Relaxed structures: Ga4BAs4Sb

One point defect at a time was put into Ga4BAs4Sb: B vacancy; As vacancy (site 1 of 4); Sb-on-As antisite (site 3 of 4). The perfect cell has 40 atoms. Its lattice was held, and the atoms relaxed.

Ga4BAs4Sb (R3m), relaxed in vdW-DF2 (VASP):
{"group": "R3m", "cell": {"a": 4.141, "c": 50.782}, "sites": [["As", "3a", 0, 0, 0.1555], ["As", "3a", 0, 0, 0.345], ["As", "3a", 0, 0, 0.5564], ["As", "3a", 0, 0, 0.9441], ["B", "3a", 0, 0, 0.598], ["Ga", "3a", 0, 0, 0.206], ["Ga", "3a", 0, 0, 0.3949], ["Ga", "3a", 0, 0, 0.8051], ["Ga", "3a", 0, 0, 0.9944], ["Sb", "3a", 0, 0, 0.7506]]}

Ga4BAs4Sb (R3m), relaxed in r2SCAN+D3(BJ) (our DFT code):
{"group": "R3m", "cell": {"a": 3.943, "c": 48.565}, "sites": [["As", "3a", 0, 0, 0.1554], ["As", "3a", 0, 0, 0.3452], ["As", "3a", 0, 0, 0.556], ["As", "3a", 0, 0, 0.9444], ["B", "3a", 0, 0, 0.5986], ["Ga", "3a", 0, 0, 0.2056], ["Ga", "3a", 0, 0, 0.3948], ["Ga", "3a", 0, 0, 0.8048], ["Ga", "3a", 0, 0, 0.9946], ["Sb", "3a", 0, 0, 0.7508]]}

A neutral B vacancy in Ga4BAs4Sb (R3m), 40-atom cell, relaxed in r2SCAN (our DFT code):
{"group": "R3m", "cell": {"a": 7.928, "c": 48.788}, "sites": [["As", "3a", 0, 0, 0.0665], ["As", "3a", 0, 0, 0.4432], ["As", "3a", 0, 0, 0.6545], ["As", "3a", 0, 0, 0.8461], ["As", "9b", 0.0009, 0.5004, 0.8439], ["As", "9b", 0.0033, 0.5017, 0.6565], ["As", "9b", 0.036, 0.518, 0.4434], ["As", "9b", 0.1674, 0.3349, 0.3886], ["B", "9b", 0.1815, 0.3629, 0.4306], ["Ga", "3a", 0, 0, 0.3069], ["Ga", "3a", 0, 0, 0.493], ["Ga", "3a", 0, 0, 0.7044], ["Ga", "3a", 0, 0, 0.8952], ["Ga", "9b", 0.0032, 0.5016, 0.8938], ["Ga", "9b", 0.0049, 0.5025, 0.4934], ["Ga", "9b", 0.0184, 0.5092, 0.7075], ["Ga", "9b", 0.1673, 0.3347, 0.6383], ["Sb", "3a", 0, 0, 0.2516], ["Sb", "9b", 0.0027, 0.5013, 0.2506]]}

A neutral B vacancy in Ga4BAs4Sb (R3m), 40-atom cell, relaxed in PBEsol (our DFT code):
{"group": "R3m", "cell": {"a": 7.892, "c": 48.775}, "sites": [["As", "3a", 0, 0, 0.1548], ["As", "3a", 0, 0, 0.3455], ["As", "3a", 0, 0, 0.5577], ["As", "3a", 0, 0, 0.9293], ["As", "9b", 0.0008, 0.5004, 0.9447], ["As", "9b", 0.167, 0.334, 0.4897], ["As", "9b", 0.1693, 0.3386, 0.6762], ["As", "9b", 0.1838, 0.3675, 0.8907], ["B", "9b", 0.0274, 0.5137, 0.9028], ["Ga", "3a", 0, 0, 0.1056], ["Ga", "3a", 0, 0, 0.2955], ["Ga", "3a", 0, 0, 0.5076], ["Ga", "3a", 0, 0, 0.6923], ["Ga", "9b", 0.0017, 0.5009, 0.6951], ["Ga", "9b", 0.1683, 0.3367, 0.8407], ["Ga", "9b", 0.1689, 0.3379, 0.4398], ["Ga", "9b", 0.1786, 0.3572, 0.6252], ["Sb", "3a", 0, 0, 0.7477], ["Sb", "9b", 0.1677, 0.3354, 0.0828]]}

A neutral B vacancy in Ga4BAs4Sb (R3m), 40-atom cell, relaxed in vdW-DF2 (VASP):
{"group": "R3m", "cell": {"a": 8.282, "c": 50.782}, "sites": [["As", "3a", 0, 0, 0.0686], ["As", "3a", 0, 0, 0.4422], ["As", "3a", 0, 0, 0.654], ["As", "3a", 0, 0, 0.8456], ["As", "9b", 0.004, 0.502, 0.657], ["As", "9b", 0.0376, 0.5188, 0.4428], ["As", "9b", 0.167, 0.3341, 0.177], ["As", "9b", 0.169, 0.3379, 0.3894], ["B", "9b", 0.1926, 0.3852, 0.43], ["Ga", "3a", 0, 0, 0.3074], ["Ga", "3a", 0, 0, 0.4916], ["Ga", "3a", 0, 0, 0.7038], ["Ga", "3a", 0, 0, 0.895], ["Ga", "9b", 0.0036, 0.5018, 0.4933], ["Ga", "9b", 0.0036, 0.5018, 0.8939], ["Ga", "9b", 0.0197, 0.5099, 0.7086], ["Ga", "9b", 0.1679, 0.3358, 0.6384], ["Sb", "3a", 0, 0, 0.2515], ["Sb", "9b", 0.0016, 0.5008, 0.2502]]}

A neutral B vacancy in Ga4BAs4Sb (R3m), 40-atom cell, relaxed in r2SCAN+D3(BJ) (our DFT code):
{"group": "R3m", "cell": {"a": 7.886, "c": 48.565}, "sites": [["As", "3a", 0, 0, 0.0568], ["As", "3a", 0, 0, 0.4327], ["As", "3a", 0, 0, 0.6541], ["As", "3a", 0, 0, 0.8455], ["As", "9b", 0.0011, 0.5006, 0.4448], ["As", "9b", 0.1672, 0.3344, 0.9894], ["As", "9b", 0.1686, 0.3372, 0.1767], ["As", "9b", 0.1836, 0.3673, 0.3901], ["B", "9b", 0.0277, 0.5139, 0.4027], ["Ga", "3a", 0, 0, 0.007], ["Ga", "3a", 0, 0, 0.1929], ["Ga", "3a", 0, 0, 0.605], ["Ga", "3a", 0, 0, 0.7956], ["Ga", "9b", 0.0015, 0.5008, 0.195], ["Ga", "9b", 0.1684, 0.3368, 0.9396], ["Ga", "9b", 0.1688, 0.3376, 0.3402], ["Ga", "9b", 0.1764, 0.3529, 0.1257], ["Sb", "3a", 0, 0, 0.2481], ["Sb", "9b", 0.1678, 0.3357, 0.5827]]}

A neutral As vacancy (site 1 of 4) in Ga4BAs4Sb (R3m), 40-atom cell, spin-polarized, relaxed in r2SCAN (our DFT code):
{"group": "R3m", "cell": {"a": 7.928, "c": 48.788}, "sites": [["As", "3a", 0, 0, 0.151], ["As", "3a", 0, 0, 0.3454], ["As", "3a", 0, 0, 0.5567], ["As", "9b", 0.0064, 0.5032, 0.9472], ["As", "9b", 0.1678, 0.3356, 0.491], ["As", "9b", 0.1773, 0.3546, 0.6778], ["As", "9b", 0.1774, 0.3548, 0.8902], ["B", "3a", 0, 0, 0.598], ["B", "9b", 0.1667, 0.0834, 0.2616], ["Ga", "3a", 0, 0, 0.1994], ["Ga", "3a", 0, 0, 0.3942], ["Ga", "3a", 0, 0, 0.8061], ["Ga", "3a", 0, 0, 0.9784], ["Ga", "9b", "1/6", "1/3", 0.727], ["Ga", "9b", 0.1684, 0.3368, 0.5422], ["Ga", "9b", 0.1705, 0.341, 0.3311], ["Ga", "9b", 0.1711, 0.3422, 0.1389], ["Sb", "3a", 0, 0, 0.7516], ["Sb", "9b", 0.1676, 0.3352, 0.0847]]}

A neutral As vacancy (site 1 of 4) in Ga4BAs4Sb (R3m), 40-atom cell, spin-polarized, relaxed in PBEsol (our DFT code):
{"group": "R3m", "cell": {"a": 7.892, "c": 48.775}, "sites": [["As", "3a", 0, 0, 0.4431], ["As", "3a", 0, 0, 0.6551], ["As", "3a", 0, 0, 0.8492], ["As", "9b", 0.003, 0.5015, 0.8419], ["As", "9b", 0.0227, 0.5114, 0.4427], ["As", "9b", 0.0262, 0.5131, 0.6559], ["As", "9b", 0.1683, 0.3366, 0.3863], ["B", "3a", 0, 0, 0.4017], ["B", "9b", 0.0822, 0.1643, 0.7382], ["Ga", "3a", 0, 0, 0.0231], ["Ga", "3a", 0, 0, 0.194], ["Ga", "3a", 0, 0, 0.6064], ["Ga", "3a", 0, 0, 0.8007], ["Ga", "9b", 0.0011, 0.5006, 0.6067], ["Ga", "9b", 0.0042, 0.5021, 0.7907], ["Ga", "9b", 0.0094, 0.5047, 0.0024], ["Ga", "9b", 0.0104, 0.5052, 0.1943], ["Sb", "3a", 0, 0, 0.2485], ["Sb", "9b", 0.0027, 0.5013, 0.2483]]}

A neutral As vacancy (site 1 of 4) in Ga4BAs4Sb (R3m), 40-atom cell, spin-polarized, relaxed in vdW-DF2 (VASP):
{"group": "R3m", "cell": {"a": 8.282, "c": 50.782}, "sites": [["As", "3a", 0, 0, 0.0566], ["As", "3a", 0, 0, 0.6511], ["As", "3a", 0, 0, 0.8459], ["As", "9b", 0.0153, 0.5077, 0.4471], ["As", "9b", 0.168, 0.336, 0.9913], ["As", "9b", 0.1784, 0.3568, 0.1772], ["As", "9b", 0.1793, 0.3586, 0.3911], ["B", "3a", 0, 0, 0.097], ["B", "9b", 0.1563, 0.0781, 0.7616], ["Ga", "3a", 0, 0, 0.3061], ["Ga", "3a", 0, 0, 0.4745], ["Ga", "3a", 0, 0, 0.6994], ["Ga", "3a", 0, 0, 0.8946], ["Ga", "9b", 0.167, 0.334, 0.2267], ["Ga", "9b", 0.1693, 0.3386, 0.0432], ["Ga", "9b", 0.1706, 0.3412, 0.8314], ["Ga", "9b", 0.1711, 0.3422, 0.6391], ["Sb", "3a", 0, 0, 0.251], ["Sb", "9b", 0.1673, 0.3345, 0.5845]]}

A neutral As vacancy (site 1 of 4) in Ga4BAs4Sb (R3m), 40-atom cell, spin-polarized, relaxed in r2SCAN+D3(BJ) (our DFT code):
{"group": "R3m", "cell": {"a": 7.886, "c": 48.565}, "sites": [["As", "3a", 0, 0, 0.1547], ["As", "3a", 0, 0, 0.3491], ["As", "3a", 0, 0, 0.9433], ["As", "9b", 0.0028, 0.5014, 0.3422], ["As", "9b", 0.0211, 0.5106, 0.943], ["As", "9b", 0.0232, 0.5116, 0.1557], ["As", "9b", 0.169, 0.3381, 0.886], ["B", "3a", 0, 0, 0.9018], ["B", "9b", 0.0838, 0.1675, 0.2383], ["Ga", "3a", 0, 0, 0.1059], ["Ga", "3a", 0, 0, 0.3006], ["Ga", "3a", 0, 0, 0.5225], ["Ga", "3a", 0, 0, 0.6942], ["Ga", "9b", 0.0011, 0.5006, 0.1064], ["Ga", "9b", 0.0037, 0.5019, 0.2911], ["Ga", "9b", 0.0085, 0.5042, 0.5022], ["Ga", "9b", 0.0093, 0.5046, 0.6944], ["Sb", "3a", 0, 0, 0.7486], ["Sb", "9b", 0.0022, 0.5011, 0.7485]]}

A neutral Sb-on-As antisite (site 3 of 4) in Ga4BAs4Sb (R3m), 40-atom cell, relaxed in r2SCAN (our DFT code):
{"group": "R3m", "cell": {"a": 7.928, "c": 48.788}, "sites": [["As", "3a", 0, 0, 0.3439], ["As", "3a", 0, 0, 0.5561], ["As", "3a", 0, 0, 0.9453], ["As", "9b", 0.0001, 0.5, 0.1553], ["As", "9b", 0.0007, 0.5003, 0.3454], ["As", "9b", 0.0028, 0.5014, 0.5567], ["As", "9b", 0.1679, 0.3358, 0.2778], ["B", "3a", 0, 0, 0.5986], ["B", "9b", 0.0045, 0.5023, 0.599], ["Ga", "3a", 0, 0, 0.2083], ["Ga", "3a", 0, 0, 0.3931], ["Ga", "3a", 0, 0, 0.8048], ["Ga", "3a", 0, 0, 0.9953], ["Ga", "9b", 0.0008, 0.5004, 0.2056], ["Ga", "9b", 0.001, 0.5005, 0.395], ["Ga", "9b", 0.1676, 0.3352, 0.3278], ["Ga", "9b", 0.1737, 0.3474, 0.1369], ["Sb", "3a", 0, 0, 0.1553], ["Sb", "3a", 0, 0, 0.751], ["Sb", "9b", 0.1686, 0.3372, 0.0832]]}

A neutral Sb-on-As antisite (site 3 of 4) in Ga4BAs4Sb (R3m), 40-atom cell, relaxed in PBEsol (our DFT code):
{"group": "R3m", "cell": {"a": 7.892, "c": 48.775}, "sites": [["As", "3a", 0, 0, 0.055], ["As", "3a", 0, 0, 0.4437], ["As", "3a", 0, 0, 0.6565], ["As", "9b", 0.0003, 0.5001, 0.8445], ["As", "9b", 0.0032, 0.5016, 0.0558], ["As", "9b", 0.167, 0.3341, 0.988], ["As", "9b", 0.1682, 0.3364, 0.7764], ["B", "3a", 0, 0, 0.4013], ["B", "9b", 0.1693, 0.3385, 0.7341], ["Ga", "3a", 0, 0, 0.005], ["Ga", "3a", 0, 0, 0.1951], ["Ga", "3a", 0, 0, 0.6073], ["Ga", "3a", 0, 0, 0.7916], ["Ga", "9b", 0.0024, 0.5012, 0.0059], ["Ga", "9b", 0.0145, 0.5072, 0.1964], ["Ga", "9b", 0.1671, 0.3341, 0.1276], ["Ga", "9b", 0.1672, 0.3343, 0.9385], ["Sb", "3a", 0, 0, 0.2487], ["Sb", "3a", 0, 0, 0.8445], ["Sb", "9b", 0.0044, 0.5022, 0.2499]]}

A neutral Sb-on-As antisite (site 3 of 4) in Ga4BAs4Sb (R3m), 40-atom cell, relaxed in vdW-DF2 (VASP):
{"group": "R3m", "cell": {"a": 8.282, "c": 50.782}, "sites": [["As", "3a", 0, 0, 0.3438], ["As", "3a", 0, 0, 0.5566], ["As", "3a", 0, 0, 0.9449], ["As", "9b", 0.0005, 0.5003, 0.3452], ["As", "9b", 0.0006, 0.5003, 0.1554], ["As", "9b", 0.0026, 0.5013, 0.557], ["As", "9b", 0.1688, 0.3375, 0.2776], ["B", "3a", 0, 0, 0.5983], ["B", "9b", 0.0075, 0.5037, 0.5984], ["Ga", "3a", 0, 0, 0.2087], ["Ga", "3a", 0, 0, 0.3932], ["Ga", "3a", 0, 0, 0.805], ["Ga", "3a", 0, 0, 0.9951], ["Ga", "9b", 0.0006, 0.5003, 0.395], ["Ga", "9b", 0.0012, 0.5006, 0.206], ["Ga", "9b", 0.1676, 0.3352, 0.3276], ["Ga", "9b", 0.1731, 0.3463, 0.1372], ["Sb", "3a", 0, 0, 0.1556], ["Sb", "3a", 0, 0, 0.7507], ["Sb", "9b", 0.1685, 0.337, 0.0832]]}

A neutral Sb-on-As antisite (site 3 of 4) in Ga4BAs4Sb (R3m), 40-atom cell, relaxed in r2SCAN+D3(BJ) (our DFT code):
{"group": "R3m", "cell": {"a": 7.886, "c": 48.565}, "sites": [["As", "3a", 0, 0, 0.0548], ["As", "3a", 0, 0, 0.4439], ["As", "3a", 0, 0, 0.6562], ["As", "9b", 0.0001, 0.5, 0.8446], ["As", "9b", 0.0023, 0.5012, 0.0555], ["As", "9b", 0.167, 0.334, 0.9879], ["As", "9b", 0.1681, 0.3361, 0.7766], ["B", "3a", 0, 0, 0.4014], ["B", "9b", 0.1688, 0.3376, 0.7342], ["Ga", "3a", 0, 0, 0.0048], ["Ga", "3a", 0, 0, 0.1952], ["Ga", "3a", 0, 0, 0.607], ["Ga", "3a", 0, 0, 0.7917], ["Ga", "9b", 0.002, 0.501, 0.0056], ["Ga", "9b", 0.0144, 0.5072, 0.1964], ["Ga", "9b", 0.167, 0.3341, 0.1277], ["Ga", "9b", 0.1671, 0.3343, 0.9384], ["Sb", "3a", 0, 0, 0.249], ["Sb", "3a", 0, 0, 0.8447], ["Sb", "9b", 0.0041, 0.502, 0.25]]}
